Relaxed structures: Rb2ZrCl6

One point defect at a time was put into Rb2ZrCl6: Zr vacancy; H interstitial. The perfect cell has 36 atoms. Its lattice was held, and the atoms relaxed.

Rb2ZrCl6 (Fm-3m), relaxed in r2SCAN:
{"group": "Fm-3m", "cell": {"a": 10.216}, "sites": [["Cl", "24e", 0, 0, 0.242], ["Rb", "8c", 0.25, 0.25, 0.25], ["Zr", "4a", 0, 0, 0]]}

Rb2ZrCl6 (Fm-3m), relaxed in r2SCAN+D3(BJ):
{"group": "Fm-3m", "cell": {"a": 10.087}, "sites": [["Cl", "24e", 0, 0, 0.2447], ["Rb", "8c", 0.25, 0.25, 0.25], ["Zr", "4a", 0, 0, 0]]}

A neutral Zr vacancy in Rb2ZrCl6 (Fm-3m), 36-atom cell, spin-polarized, relaxed in r2SCAN:
{"group": "Pm-3m", "cell": {"a": 10.216}, "sites": [["Cl", "6e", 0, 0, 0.2331], ["Cl", "6f", 0.2409, 0.5, 0.5], ["Cl", "12h", 0, 0.257, 0.5], ["Rb", "8g", 0.2439, 0.2439, 0.2439], ["Zr", "3c", 0, 0.5, 0.5]]}

A neutral Zr vacancy in Rb2ZrCl6 (Fm-3m), 36-atom cell, spin-polarized, relaxed in r2SCAN+D3(BJ):
{"group": "Pm-3m", "cell": {"a": 10.087}, "sites": [["Cl", "6e", 0, 0, 0.2346], ["Cl", "6f", 0.2436, 0.5, 0.5], ["Cl", "12h", 0, 0.2543, 0.5], ["Rb", "8g", 0.2441, 0.2441, 0.2441], ["Zr", "3c", 0, 0.5, 0.5]]}

A neutral H interstitial in Rb2ZrCl6 (Fm-3m), 36-atom cell, spin-polarized, relaxed in r2SCAN:
37
Lattice="0 10.2162 0 0 0 10.2162 10.2162 0 0" pbc="T T T"
Cl 2.464 0.086 0
Cl 7.723 0.058 0
Zr 10.199 0.105 0
Cl 10.194 2.567 0
Cl 5.156 2.669 0
Cl 2.677 5.144 0
Zr 5.165 5.149 0
Cl 7.641 5.153 0
Cl 5.141 7.628 0
Cl 10.211 7.819 0
Rb 2.492 7.736 2.323
Rb 2.618 2.612 2.418
Rb 7.733 7.716 2.4
Cl 10.203 0.078 2.476
Rb 7.624 2.536 2.501
Cl 5.165 5.145 2.482
Cl 0.113 5.165 2.635
Cl 5.043 10.207 2.613
Zr 4.996 0.101 5.108
Cl 4.797 2.527 5.108
Cl 0.571 2.74 5.108
Cl 7.874 4.728 5.108
Zr 0.081 5.167 5.108
Cl 2.612 5.649 5.108
H 4.304 6.788 5.108
Cl 5.432 7.501 5.108
Cl 9.894 7.593 5.108
Cl 2.635 9.663 5.108
Cl 7.468 10.182 5.108
Cl 0.113 5.165 7.582
Cl 5.043 10.207 7.603
Cl 10.203 0.078 7.74
Rb 7.624 2.536 7.715
Cl 5.165 5.145 7.734
Rb 2.618 2.612 7.798
Rb 7.733 7.716 7.816
Rb 2.492 7.736 7.894

A neutral H interstitial in Rb2ZrCl6 (Fm-3m), 36-atom cell, spin-polarized, relaxed in PBEsol:
37
Lattice="0 10.1161 0 0 0 10.1161 10.1161 0 0" pbc="T T T"
Cl 2.451 0.077 0
Cl 7.624 0.054 0
Zr 10.091 0.094 0
Cl 5.108 2.615 0
Cl 10.097 2.553 0
Cl 2.649 5.096 0
Zr 5.127 5.09 0
Cl 7.594 5.093 0
Cl 5.103 7.558 0
Cl 10.104 7.724 0
Rb 2.567 2.596 2.33
Rb 2.455 7.663 2.271
Rb 7.594 2.532 2.416
Rb 7.666 7.622 2.365
Cl 10.093 0.081 2.466
Cl 5.136 5.069 2.469
Cl 0.14 5.131 2.6
Cl 4.976 10.076 2.607
Zr 4.926 0.092 5.058
Cl 4.712 2.477 5.058
Cl 0.693 2.748 5.058
Cl 7.822 4.628 5.058
Zr 0.092 5.132 5.058
Cl 2.642 5.663 5.058
H 4.117 6.744 5.058
Cl 5.316 7.465 5.058
Cl 9.785 7.536 5.058
Cl 2.585 9.572 5.058
Cl 7.373 10.085 5.058
Cl 0.14 5.131 7.516
Cl 4.976 10.076 7.509
Cl 5.136 5.069 7.647
Cl 10.093 0.081 7.651
Rb 7.594 2.532 7.7
Rb 2.567 2.596 7.786
Rb 7.666 7.622 7.751
Rb 2.455 7.663 7.845

A neutral H interstitial in Rb2ZrCl6 (Fm-3m), 36-atom cell, spin-polarized, relaxed in r2SCAN+D3(BJ):
37
Lattice="0 10.0872 0 0 0 10.0872 10.0872 0 0" pbc="T T T"
Cl 2.463 0.076 0
Cl 7.607 0.053 0
Zr 10.075 0.094 0
Cl 5.089 2.604 0
Cl 10.074 2.552 0
Cl 2.614 5.074 0
Zr 5.098 5.077 0
Cl 7.57 5.08 0
Cl 5.077 7.552 0
Cl 10.085 7.687 0
Rb 2.466 7.628 2.308
Rb 2.574 2.578 2.402
Rb 7.633 7.604 2.387
Cl 10.083 0.071 2.472
Rb 7.553 2.518 2.483
Cl 5.096 5.079 2.478
Cl 0.094 5.091 2.573
Cl 4.994 10.083 2.559
Zr 4.947 0.118 5.044
Cl 4.765 2.537 5.044
Cl 0.484 2.663 5.044
Cl 7.717 4.737 5.044
Zr 0.06 5.101 5.044
Cl 2.605 5.518 5.044
H 4.221 6.682 5.044
Cl 5.347 7.413 5.044
Cl 9.822 7.533 5.044
Cl 2.579 9.598 5.044
Cl 7.415 10.067 5.044
Cl 0.094 5.091 7.514
Cl 4.994 10.083 7.528
Cl 10.083 0.071 7.615
Rb 7.553 2.518 7.604
Cl 5.096 5.079 7.609
Rb 2.574 2.578 7.686
Rb 7.633 7.604 7.7
Rb 2.466 7.628 7.779
